Tetragonal Au2WS4 from first principles

Au2WS4 was built from Cu2WS4 (I-42m) by replacing Cu by Au.

We optimised the atoms and lattice with plane-wave rev-vdW-DF2 in VASP, keeping the symmetry. We then ran the hybrid HSE06 (Quantum ESPRESSO) and r2SCAN-L (VASP) on the result. For comparison we relaxed it with r2SCAN+rVV10 (VASP).

Computing times, on virtual CPUs of a shared Intel Xeon server
Method | k-points | One run
rev-vdW-DF2 (VASP) | 5×5×5 | not given
r2SCAN+rVV10 (VASP) | 5×5×5 | not given
r2SCAN-L (VASP) | 5×5×5 | not given
HSE12 (VASP) | 3×3×3 | not given
HSE06 (Quantum ESPRESSO) | 3×3×3 | 8.9 min on 16 CPUs
One run is the wall time to compute the 7-atom cell from scratch, at fixed geometry with those k-points, plus any analysis of its bands, orbitals and charges, which differs between methods.

The HSE06 k-mesh misses a band edge, which was reached by a step of 0.28 eV along the rev-vdW-DF2 bands. Spin-orbit coupling is left out of the properties listed below, though the crystal holds W. The formation energy's elemental references include the S8 molecule. r2SCAN-L is an orbital-free form of r2SCAN, which takes the density's Laplacian in place of the kinetic energy density. r2SCAN-L typically makes a semiconductor's gap 0.8 eV too narrow.

The crystal is tetragonal, I-42m (No. 121), with a = 5.750 Å, c = 9.915 Å. Its sites are S 8i (0.282, 0.282, 0.357); Au 4c (0, 1/2, 0); W 2a (0, 0, 0).

Property | rev-vdW-DF2 | HSE06 | r2SCAN+rVV10 | r2SCAN-L
Band gap (eV) | 0.65 | 1.20 | 0.84 | 0.80
Formation energy (eV/atom) | −0.269 | n/a | −0.292 | n/a
Volume per atom (Å³) | 23.42 | n/a | 23.32 | n/a
Bulk modulus (GPa) | 31 | n/a | 33 | n/a
Harmonic-mean electron mass (m_e) | 0.463 | n/a | 0.461 | 0.484
Harmonic-mean hole mass (m_e) | 0.61 | n/a | 0.58 | 0.66
Shear modulus (GPa) | 19 | n/a | 21 | n/a

In rev-vdW-DF2 the gap is indirect; the valence edge is mainly S p and Au d; the conduction edge is mainly W d and S p. Local-orbital LDA in the program SIESTA disagrees on the harmonic-mean electron mass, giving 0.312 m_e.

At 0 K, rev-vdW-DF2 finds no imaginary vibration at the zone centre.